Relaxed structures from a DFT study of As on Ta's site in Ta3N5 (Cmcm)

They can include metastable forms and reference structures, such as a clean host or a free molecule. Learned potentials proposed many of the starting structures, and made any amorphous part.

A periodic cell (AsN50Ta29), relaxed in DD-RSH-CAM:
80
Lattice="0 -10.2616 0 0 0 10.2984 -9.6807 -5.1308 0" pbc="T T T"
Ta -7.745 -11.634 0.631
Ta -3.878 -11.638 0.602
Ta -5.799 -6.507 0.603
Ta -1.93 -6.506 0.633
Ta 0 -1.372 0.641
N -5.811 -12.246 0.756
N -7.742 -7.116 0.756
N -3.875 -7.115 0.754
N -0.001 -7.109 0.77
N -1.946 -1.982 0.758
N -7.729 -9.777 1.215
N -3.873 -9.787 1.204
N -5.819 -4.654 1.208
N -1.954 -4.646 1.216
N -0.004 -9.799 1.277
N -7.738 -12.705 2.555
Ta -3.877 -8.261 2.573
Ta -7.739 -8.246 2.574
Ta -0.017 -8.241 2.61
N -5.801 -7.565 2.567
N -1.955 -7.576 2.555
Ta -5.836 -3.13 2.581
Ta -1.971 -3.117 2.579
N -3.89 -2.435 2.573
N -0.005 -2.417 2.586
N -7.714 -9.76 3.932
N -3.87 -9.797 3.922
N -5.809 -4.665 3.926
N -1.964 -4.63 3.932
N -0.001 -9.681 4.11
N -0.003 -6.952 4.242
N -5.836 -12.267 4.402
N -7.731 -7.099 4.371
N -3.851 -7.139 4.394
N -1.952 -1.969 4.375
Ta -7.788 -11.621 4.524
Ta -3.892 -11.649 4.526
Ta -9.678 -6.522 4.505
Ta -5.787 -6.517 4.531
Ta -1.893 -6.491 4.525
Ta -3.808 -8.902 5.749
Ta -7.723 -8.88 5.763
Ta -5.868 -3.764 5.757
Ta -1.949 -3.746 5.764
N -7.887 -13.446 5.894
As -0.001 -9.025 5.882
N -5.776 -8.307 5.913
N -1.785 -8.316 5.892
N -9.673 -8.202 5.885
N -3.892 -3.178 5.912
N -7.76 -10.738 6.362
N -3.839 -10.749 6.357
N -9.679 -5.615 6.394
N -5.832 -5.614 6.358
N -1.919 -5.607 6.361
N -9.678 -13.049 7.712
N -5.85 -12.945 7.673
Ta -7.758 -12.263 7.736
Ta -3.865 -12.285 7.709
N -7.732 -7.823 7.721
N -3.817 -7.824 7.68
Ta -5.785 -7.153 7.707
Ta -9.667 -7.102 7.732
Ta -1.895 -7.132 7.743
N -1.93 -2.684 7.715
N -7.782 -10.74 9.08
N -3.872 -10.746 9.067
N -9.674 -5.607 9.111
N -5.799 -5.617 9.065
N -1.896 -5.608 9.082
N -7.745 -13.412 9.539
N -9.678 -8.284 9.532
N -5.789 -8.288 9.508
N -1.924 -8.277 9.545
N -3.884 -3.161 9.504
Ta -9.678 -14.018 9.705
Ta -7.75 -8.883 9.672
Ta -3.858 -8.894 9.677
Ta -5.82 -3.769 9.685
Ta -1.933 -3.752 9.681

A periodic cell (AsN50Ta29, charge -1, net moment 1 μB), relaxed in DD-RSH-CAM:
80
Lattice="0 -10.2616 0 0 0 10.2984 -9.6807 -5.1308 0" pbc="T T T"
Ta -7.735 -11.633 0.608
Ta -3.868 -11.637 0.603
Ta -5.807 -6.508 0.605
Ta -1.937 -6.503 0.611
Ta 0 -1.365 0.617
N -0.001 -7.097 0.749
N -5.805 -12.243 0.755
N -7.748 -7.107 0.758
N -3.879 -7.113 0.751
N -1.94 -1.976 0.759
N -7.738 -9.782 1.213
N -3.88 -9.788 1.205
N -0.004 -9.79 1.243
N -5.809 -4.655 1.204
N -1.951 -4.651 1.212
N -1.951 -7.577 2.55
N -7.739 -12.705 2.552
Ta -7.751 -8.261 2.564
Ta -3.886 -8.26 2.563
Ta -0.016 -8.244 2.571
N -5.811 -7.576 2.557
Ta -5.828 -3.129 2.569
Ta -1.96 -3.131 2.569
N -3.881 -2.443 2.563
N -0.005 -2.441 2.565
N -7.737 -9.782 3.927
N -3.874 -9.794 3.919
N -5.808 -4.665 3.918
N -1.94 -4.65 3.927
N -9.675 -14.872 4
N -0.002 -7.04 4.3
N -5.816 -12.262 4.382
N -7.736 -7.113 4.36
N -3.871 -7.127 4.37
N -1.946 -1.979 4.364
Ta -7.775 -11.654 4.529
Ta -3.878 -11.645 4.524
Ta -9.678 -6.532 4.499
Ta -5.8 -6.513 4.532
Ta -1.907 -6.526 4.532
Ta -7.736 -8.897 5.747
Ta -1.938 -3.766 5.749
As -9.671 -14.165 5.751
Ta -3.834 -8.891 5.754
Ta -5.835 -3.76 5.754
N -7.79 -13.431 5.907
N -9.673 -8.259 5.889
N -5.798 -8.293 5.91
N -1.887 -8.291 5.902
N -3.869 -3.168 5.905
N -9.669 -5.641 6.347
N -7.743 -10.746 6.361
N -3.852 -10.75 6.354
N -5.822 -5.618 6.357
N -1.931 -5.614 6.361
N -5.806 -12.966 7.701
Ta -7.753 -12.283 7.709
Ta -3.862 -12.281 7.705
N -7.742 -7.829 7.722
N -3.861 -7.841 7.714
Ta -5.797 -7.154 7.708
Ta -1.899 -7.151 7.715
Ta -9.669 -7.104 7.713
N -1.924 -2.69 7.717
N -9.676 -12.939 7.788
N -7.753 -10.738 9.076
N -3.874 -10.746 9.065
N -9.678 -5.599 9.086
N -5.8 -5.615 9.065
N -1.922 -5.608 9.075
N -7.728 -13.416 9.539
N -9.679 -8.277 9.533
N -5.809 -8.285 9.522
N -1.943 -8.287 9.541
N -3.866 -3.154 9.519
Ta -7.758 -8.889 9.663
Ta -3.877 -8.89 9.664
Ta 0 -8.861 9.667
Ta -5.807 -3.763 9.667
Ta -1.931 -3.761 9.665

A periodic cell (AsN50Ta29, charge -2), relaxed in DD-RSH-CAM:
80
Lattice="0 -10.2616 0 0 0 10.2984 -9.6807 -5.1308 0" pbc="T T T"
Ta -7.731 -11.636 0.599
Ta -3.859 -11.635 0.61
Ta -5.817 -6.506 0.612
Ta -1.94 -6.507 0.602
Ta -0.002 -1.359 0.605
N -0.001 -7.095 0.741
N -5.8 -12.241 0.755
N -7.755 -7.104 0.759
N -3.885 -7.109 0.752
N -1.935 -1.972 0.759
N -7.748 -9.792 1.217
N -3.889 -9.786 1.212
N -0.005 -9.781 1.219
N -5.799 -4.653 1.21
N -1.946 -4.659 1.213
N -5.824 -7.576 2.549
N -0.006 -2.473 2.544
N -7.733 -12.713 2.553
Ta -7.764 -8.27 2.564
Ta -3.9 -8.253 2.563
Ta -0.016 -8.236 2.563
N -1.955 -7.588 2.553
Ta -5.816 -3.121 2.569
Ta -1.949 -3.138 2.572
N -3.869 -2.437 2.557
N -9.656 -14.915 3.921
N -7.728 -9.792 3.929
N -3.883 -9.782 3.922
N -5.8 -4.656 3.918
N -1.95 -4.655 3.928
N -3.898 -7.105 4.345
N -0.003 -7.041 4.293
N -5.793 -12.252 4.364
N -7.744 -7.121 4.356
N -1.935 -1.977 4.363
Ta -7.766 -11.674 4.542
Ta -3.863 -11.628 4.533
Ta -9.673 -6.503 4.503
Ta -5.817 -6.501 4.537
Ta -1.921 -6.547 4.552
As -9.64 -14.193 5.728
Ta -7.75 -8.91 5.736
Ta -1.925 -3.777 5.737
Ta -3.868 -8.866 5.759
Ta -5.798 -3.743 5.753
N -7.692 -13.387 5.916
N -9.672 -8.345 5.912
N -5.818 -8.268 5.915
N -2.007 -8.221 5.912
N -3.85 -3.144 5.909
N -9.636 -5.707 6.325
N -7.735 -10.749 6.367
N -3.862 -10.739 6.358
N -5.817 -5.61 6.36
N -1.933 -5.608 6.371
N -5.774 -12.968 7.73
Ta -7.744 -12.293 7.691
Ta -3.855 -12.271 7.71
N -7.745 -7.84 7.733
Ta -1.911 -7.161 7.693
Ta -9.668 -7.137 7.706
Ta -5.81 -7.148 7.716
N -1.923 -2.695 7.725
N -9.675 -12.874 7.829
N -3.899 -7.839 7.752
N -7.726 -10.739 9.081
N -3.871 -10.74 9.07
N -5.808 -5.611 9.07
N -1.95 -5.607 9.081
N 0 -0.475 9.067
N -7.722 -13.423 9.538
N -5.821 -8.28 9.541
N -1.951 -8.294 9.539
N 0.001 -3.157 9.543
N -3.858 -3.147 9.536
Ta -7.758 -8.896 9.668
Ta -3.887 -8.886 9.666
Ta -0.004 -8.862 9.652
Ta -5.801 -3.759 9.668
Ta -1.934 -3.766 9.667
